Hexagonal Zr2Mo3Co from first principles

The starting structure is Materials Project mp-1215659.

VASP relaxed the atoms and the lattice in PBE, with PBE PAW potentials (Co, Zr_sv, Mo_pv), a 520 eV cutoff, Gaussian smearing of 0.1 eV and 6×6×3 k-points along the computed cell's own vectors. The spins are collinear and spin–orbit coupling is left out, so no moment has an orbital part. An atom's moment is the part within a sphere round it, so the atoms' moments needn't add up to the cell's.

Computing times, on virtual CPUs of a shared Intel Xeon server
Method | k-points | Work | Runs | Total CPU time
PBE (VASP) | 6×6×3 | 1 cell of 12 atoms, relaxed | 7 | 6.2 h
A total includes any relaxation, mostly from another method's geometry, and further runs for band edges, spin states, other properties or references, whose cells and meshes can differ.

The PBE formation energy is against the pure elements, each relaxed by the same method, and has no fitted corrections. In a test on known compounds, such values lay typically 0.05 eV per atom from measured enthalpies, and over 0.18 in one case of ten. It doesn't show whether the crystal is stable against other compounds.

Property | Method and value
Net spin moment of the 12-atom cell | PBE gives 0.00 μB
Formation energy | PBE gives −0.142 eV/atom
Volume | PBE gives 17.21 Å³ per atom

In PBE the state given has no atom with a moment of 0.1 μB or more, and no gap or one of under 0.1 eV. Its spins started with sizes of 2.5 μB on Co. The crystal was first relaxed from a start with parallel spins, and two other patterns of signs were then tried at that geometry. Both ended with much the same moments as the first. An order that wasn't tried may lie lower. The relaxation kept the symmetry of the atoms and their starting spins. Any distortions of under 0.02 Å were then averaged out.

The crystal is hexagonal (P63/mmc). Its 12-atom cell in JSON:
{"lattice_angstrom": [[5.2098, 0.0, 0.0], [-2.6049, 4.5118, 0.0], [0.0, 0.0, 8.7838]], "species": ["Co", "Co", "Zr", "Zr", "Zr", "Zr", "Mo", "Mo", "Mo", "Mo", "Mo", "Mo"], "fractional": [[0.0, 0.0, 0.5], [0.0, 0.0, 0.0], [0.3333, 0.6667, 0.4403], [0.6667, 0.3333, 0.5597], [0.6667, 0.3333, 0.9403], [0.3333, 0.6667, 0.0597], [0.8317, 0.1683, 0.25], [0.8317, 0.6635, 0.25], [0.3365, 0.1683, 0.25], [0.1683, 0.8317, 0.75], [0.1683, 0.3365, 0.75], [0.6635, 0.8317, 0.75]]}

Spin moments in μB, in the same order of atoms:
PBE: 0.00 0.00 0.00 0.00 0.00 0.00 0.00 0.00 0.00 0.00 0.00 0.00